Trigonal Pb4SnSTe4 from first principles

This crystal was derived from Pb4CdSTe4 (R-3m; itself made from PbTe by substitution) by replacing Cd by Sn.

The geometry is from PBEsol (our DFT code, 420 eV cutoff) under symmetry constraints. Single-point runs followed with the hybrid HSE06 (our DFT code).

Computing times, on virtual CPUs of a shared AMD EPYC server
Method | k-points | One run
PBEsol (our DFT code) | 7×7×7 | 63 s on 1 CPU
r2SCAN (our DFT code) | 7×7×7 | 1.9 min on 1 CPU
mBEEF (VASP) | 7×7×7 | not given
HSE06 (our DFT code) | 4×4×4 | 56 s on 4 CPUs
B3PW91 (VASP) | 4×4×4 | not given
One run is the wall time to compute the 10-atom cell from scratch, at fixed geometry with those k-points, plus any analysis of its bands, orbitals and charges, which differs between methods.

Spin-orbit coupling is left out of the properties listed below, though the crystal holds Pb and Te. The formation energy's elemental references include the S8 molecule. For the thermal conductivity, force constants were fitted to randomly displaced supercells, with k-meshes of their own, for the phonons' Boltzmann equation with three-phonon, four-phonon and isotope scattering. The crystal is perfect, ordered and at its 0 K volume, and conduction and scattering by electrons are left out. With PBEsol, half of about 90 measured crystals came within a fifth and nine in ten within a factor of 1.7, not counting the softest and most anharmonic, for which no value is given. Heat that tunnels between modes is added, by Wigner's formula. Where vibrations are sensitive to thermal motion, as here, PBEsol has typically come out a sixth too low. A random alloy can conduct several times less than an ordered one, and tens of times less if its masses differ widely.

The crystal is trigonal (R-3m). Its primitive cell in POSCAR format:
Pb4SnSTe4
1.0
-2.2278 3.8586 0
2.2278 3.8586 0
-2.2278 -1.2862 -18.1805
S Sn Te Pb
1 1 4 4
Direct
0.5 0 0.5
0 0 0
0.6996 0.6007 0.9011
0.3004 0.3993 0.0989
0.8968 0.2064 0.3096
0.1032 0.7936 0.6904
0.5984 0.8032 0.2048
0.1948 0.6104 0.4156
0.8052 0.3896 0.5844
0.4016 0.1968 0.7952

Band gap (eV): PBEsol gives 0.28, HSE06 gives 0.64
Formation energy (eV/atom): PBEsol gives −0.384
Volume per atom (Å³): PBEsol gives 31.26
Mean lattice thermal conductivity at 300 K (W/(m K)): PBEsol gives 1.22

The hybrid B3PW91 in the program VASP disagrees on the band gap, giving 1.04 eV.

The polar vibrations of monochalcogenides of Ge, Sn or Pb are sensitive to the pseudopotential, the basis and, with a narrow gap or none, the k-mesh. Under one functional, two programs can differ on them by tens of cm⁻¹, and even on whether the cell is stable, so a difference between methods needn't come from the functional. At 0 K, PBEsol finds no imaginary vibration at the zone centre, though r2SCAN in our DFT code finds a vibration that is very soft or unstable.